Relaxed structures: GaAl2N2As

In GaAl2N2As, every As atom was replaced by P or Sb. Each began in the structure of GaAl2N2As, and the atoms and the lattice relaxed within its symmetry.

GaAl2N2P (P21), held on the lattice of GaAl2N2As, relaxed in PBE (Quantum ESPRESSO):
{"group": "P2_1", "cell": {"a": 5.935, "b": 5.531, "c": 5.943, "beta": 119.31}, "sites": [["Al", "2a", 0.0414, 0.976, 0.8812], ["Al", "2a", 0.2752, 0.0492, 0.4972], ["Ga", "2a", 0.3374, 0.4781, 0.8764], ["N", "2a", 0.0106, 0.6235, 0.8503], ["N", "2a", 0.322, 0.1113, 0.8419], ["P", "2a", 0.3246, 0.6219, 0.4964]]}
